Relaxed structures: MgZn3O4

Shear strain was applied to MgZn3O4 between [010] and [001]. The strain is the decrease of the right angle between them, in hundredths of a radian. Indices refer to the conventional cell of the ordered crystal (Pmc21). On the hexagonal axes of the simpler crystal in which Mg and Zn aren't told apart, [001] is of the type <0001> and [010] is of the type <10-10>. Only the atoms relaxed in the strained cells.

MgZn3O4 (Pmc21), relaxed in r2SCAN+D4 (VASP):
{"group": "Pmc2_1", "cell": {"a": 3.249, "b": 11.199, "c": 5.172}, "sites": [["Mg", "2a", 0, 0.1656, 0.002], ["O", "2a", 0, 0.1661, 0.6214], ["O", "2a", 0, 0.332, 0.1173], ["O", "2b", 0.5, 0.0847, 0.1166], ["O", "2b", 0.5, 0.4163, 0.6188], ["Zn", "2a", 0, 0.3333, 0.5002], ["Zn", "2b", 0.5, 0.0829, 0.5001], ["Zn", "2b", 0.5, 0.4166, 0.0023]]}

MgZn3O4 (Pmc21), +1.5% shear strain between [010] and [001], relaxed in r2SCAN (VASP):
{"group": "Pm", "cell": {"a": 5.191, "b": 3.251, "c": 11.239, "beta": 90.86}, "sites": [["Mg", "1a", 0.0016, 0, 0.834], ["Mg", "1a", 0.5017, 0, 0.1654], ["O", "1a", 0.1175, 0, 0.6683], ["O", "1a", 0.1215, 0, 0.1665], ["O", "1a", 0.6178, 0, 0.3323], ["O", "1a", 0.6214, 0, 0.8343], ["O", "1b", 0.1168, 0.5, 0.9158], ["O", "1b", 0.1194, 0.5, 0.4167], ["O", "1b", 0.6168, 0.5, 0.085], ["O", "1b", 0.6192, 0.5, 0.5841], ["Zn", "1a", 0.0002, 0, 0.3326], ["Zn", "1a", 0.4997, 0, 0.6665], ["Zn", "1b", 0.0021, 0.5, 0.5826], ["Zn", "1b", 0.4998, 0.5, 0.917], ["Zn", "1b", 0.5023, 0.5, 0.4165], ["Zn", "1b", 0.9996, 0.5, 0.0823]]}

MgZn3O4 (Pmc21), +1.5% shear strain between [010] and [001], relaxed in PBEsol (VASP):
{"group": "Pm", "cell": {"a": 5.193, "b": 3.256, "c": 11.22, "beta": 90.86}, "sites": [["Mg", "1a", 0.0016, 0, 0.8341], ["Mg", "1a", 0.5016, 0, 0.1653], ["O", "1a", 0.118, 0, 0.6675], ["O", "1a", 0.1202, 0, 0.1666], ["O", "1a", 0.6184, 0, 0.3332], ["O", "1a", 0.6201, 0, 0.8342], ["O", "1b", 0.1173, 0.5, 0.9162], ["O", "1b", 0.1204, 0.5, 0.4164], ["O", "1b", 0.6172, 0.5, 0.0846], ["O", "1b", 0.6202, 0.5, 0.5845], ["Zn", "1a", 0.4993, 0, 0.6662], ["Zn", "1a", 0.9999, 0, 0.333], ["Zn", "1b", 0.0027, 0.5, 0.5825], ["Zn", "1b", 0.499, 0.5, 0.9167], ["Zn", "1b", 0.503, 0.5, 0.4167], ["Zn", "1b", 0.9986, 0.5, 0.0825]]}

MgZn3O4 (Pmc21), +1.5% shear strain between [010] and [001], relaxed in r2SCAN+D4 (VASP):
{"group": "Pm", "cell": {"a": 5.171, "b": 3.248, "c": 11.2, "beta": 90.86}, "sites": [["Mg", "1a", 0.002, 0, 0.8341], ["Mg", "1a", 0.5021, 0, 0.1652], ["O", "1a", 0.1171, 0, 0.6683], ["O", "1a", 0.1215, 0, 0.1664], ["O", "1a", 0.6174, 0, 0.3324], ["O", "1a", 0.6215, 0, 0.8343], ["O", "1b", 0.1167, 0.5, 0.9156], ["O", "1b", 0.1188, 0.5, 0.4167], ["O", "1b", 0.6166, 0.5, 0.0851], ["O", "1b", 0.6187, 0.5, 0.5842], ["Zn", "1a", 0.0005, 0, 0.3328], ["Zn", "1a", 0.4998, 0, 0.6663], ["Zn", "1b", 0.0022, 0.5, 0.5831], ["Zn", "1b", 0.5002, 0.5, 0.9167], ["Zn", "1b", 0.5024, 0.5, 0.4163], ["Zn", "1b", 0.9999, 0.5, 0.0824]]}

MgZn3O4 (Pmc21), +3% shear strain between [010] and [001], relaxed in r2SCAN (VASP):
{"group": "Pm", "cell": {"a": 5.192, "b": 3.251, "c": 11.24, "beta": 91.72}, "sites": [["Mg", "1a", 0.0017, 0, 0.8337], ["Mg", "1a", 0.5015, 0, 0.1651], ["O", "1a", 0.1175, 0, 0.6687], ["O", "1a", 0.1214, 0, 0.1669], ["O", "1a", 0.6178, 0, 0.3327], ["O", "1a", 0.6215, 0, 0.8346], ["O", "1b", 0.117, 0.5, 0.9162], ["O", "1b", 0.1193, 0.5, 0.4171], ["O", "1b", 0.6168, 0.5, 0.0854], ["O", "1b", 0.6192, 0.5, 0.5845], ["Zn", "1a", 0.0002, 0, 0.3323], ["Zn", "1a", 0.4996, 0, 0.6661], ["Zn", "1b", 0.0021, 0.5, 0.5823], ["Zn", "1b", 0.5001, 0.5, 0.9166], ["Zn", "1b", 0.5023, 0.5, 0.416], ["Zn", "1b", 0.9994, 0.5, 0.082]]}

MgZn3O4 (Pmc21), +3% shear strain between [010] and [001], relaxed in PBEsol (VASP):
{"group": "Pm", "cell": {"a": 5.194, "b": 3.256, "c": 11.221, "beta": 91.72}, "sites": [["Mg", "1a", 0.0016, 0, 0.8338], ["Mg", "1a", 0.5015, 0, 0.165], ["O", "1a", 0.1179, 0, 0.6678], ["O", "1a", 0.1202, 0, 0.1669], ["O", "1a", 0.6187, 0, 0.3336], ["O", "1a", 0.6201, 0, 0.8346], ["O", "1b", 0.1174, 0.5, 0.9166], ["O", "1b", 0.1206, 0.5, 0.4168], ["O", "1b", 0.6172, 0.5, 0.085], ["O", "1b", 0.6201, 0.5, 0.5849], ["Zn", "1a", 0.0003, 0, 0.3325], ["Zn", "1a", 0.4989, 0, 0.6658], ["Zn", "1b", 0.0025, 0.5, 0.5821], ["Zn", "1b", 0.4992, 0.5, 0.9163], ["Zn", "1b", 0.5031, 0.5, 0.4163], ["Zn", "1b", 0.9983, 0.5, 0.0821]]}

MgZn3O4 (Pmc21), +3% shear strain between [010] and [001], relaxed in r2SCAN+D4 (VASP):
{"group": "Pm", "cell": {"a": 5.172, "b": 3.248, "c": 11.201, "beta": 91.72}, "sites": [["Mg", "1a", 0.0021, 0, 0.8338], ["Mg", "1a", 0.5019, 0, 0.165], ["O", "1a", 0.1172, 0, 0.6687], ["O", "1a", 0.1214, 0, 0.1668], ["O", "1a", 0.6176, 0, 0.3328], ["O", "1a", 0.6216, 0, 0.8347], ["O", "1b", 0.1168, 0.5, 0.9159], ["O", "1b", 0.119, 0.5, 0.4171], ["O", "1b", 0.6165, 0.5, 0.0855], ["O", "1b", 0.6189, 0.5, 0.5846], ["Zn", "1a", 0.0005, 0, 0.3324], ["Zn", "1a", 0.4997, 0, 0.6659], ["Zn", "1b", 0.0024, 0.5, 0.5827], ["Zn", "1b", 0.5003, 0.5, 0.9164], ["Zn", "1b", 0.5023, 0.5, 0.4159], ["Zn", "1b", 0.9994, 0.5, 0.082]]}

MgZn3O4 (Pmc21), +4.5% shear strain between [010] and [001], relaxed in r2SCAN (VASP):
{"group": "Pm", "cell": {"a": 5.192, "b": 3.251, "c": 11.241, "beta": 92.58}, "sites": [["Mg", "1a", 0.0018, 0, 0.8334], ["Mg", "1a", 0.5012, 0, 0.1648], ["O", "1a", 0.1175, 0, 0.669], ["O", "1a", 0.1213, 0, 0.1673], ["O", "1a", 0.618, 0, 0.3331], ["O", "1a", 0.6217, 0, 0.835], ["O", "1b", 0.1172, 0.5, 0.9165], ["O", "1b", 0.1196, 0.5, 0.4175], ["O", "1b", 0.6167, 0.5, 0.0857], ["O", "1b", 0.6194, 0.5, 0.5849], ["Zn", "1a", 0.0003, 0, 0.3319], ["Zn", "1a", 0.4993, 0, 0.6656], ["Zn", "1b", 0.0021, 0.5, 0.5819], ["Zn", "1b", 0.5003, 0.5, 0.9162], ["Zn", "1b", 0.5024, 0.5, 0.4157], ["Zn", "1b", 0.9988, 0.5, 0.0815]]}

MgZn3O4 (Pmc21), +4.5% shear strain between [010] and [001], relaxed in PBEsol (VASP):
{"group": "Pm", "cell": {"a": 5.194, "b": 3.256, "c": 11.223, "beta": 92.58}, "sites": [["Mg", "1a", 0.0014, 0, 0.8334], ["Mg", "1a", 0.5014, 0, 0.1648], ["O", "1a", 0.1177, 0, 0.6681], ["O", "1a", 0.1202, 0, 0.1673], ["O", "1a", 0.6191, 0, 0.334], ["O", "1a", 0.62, 0, 0.835], ["O", "1b", 0.1174, 0.5, 0.9169], ["O", "1b", 0.1209, 0.5, 0.4172], ["O", "1b", 0.6172, 0.5, 0.0854], ["O", "1b", 0.6201, 0.5, 0.5854], ["Zn", "1a", 0.0007, 0, 0.3321], ["Zn", "1a", 0.4985, 0, 0.6653], ["Zn", "1b", 0.0024, 0.5, 0.5816], ["Zn", "1b", 0.4993, 0.5, 0.9159], ["Zn", "1b", 0.5033, 0.5, 0.4159], ["Zn", "1b", 0.9979, 0.5, 0.0816]]}

MgZn3O4 (Pmc21), +4.5% shear strain between [010] and [001], relaxed in r2SCAN+D4 (VASP):
{"group": "Pm", "cell": {"a": 5.172, "b": 3.248, "c": 11.202, "beta": 92.58}, "sites": [["Mg", "1a", 0.0017, 0, 0.8335], ["Mg", "1a", 0.5019, 0, 0.1648], ["O", "1a", 0.1169, 0, 0.669], ["O", "1a", 0.1215, 0, 0.167], ["O", "1a", 0.618, 0, 0.3333], ["O", "1a", 0.6214, 0, 0.8353], ["O", "1b", 0.1168, 0.5, 0.9162], ["O", "1b", 0.1194, 0.5, 0.4173], ["O", "1b", 0.6166, 0.5, 0.086], ["O", "1b", 0.619, 0.5, 0.5852], ["Zn", "1a", 0.0009, 0, 0.3318], ["Zn", "1a", 0.4991, 0, 0.6656], ["Zn", "1b", 0.0024, 0.5, 0.582], ["Zn", "1b", 0.5002, 0.5, 0.9161], ["Zn", "1b", 0.5026, 0.5, 0.4155], ["Zn", "1b", 0.9992, 0.5, 0.0814]]}
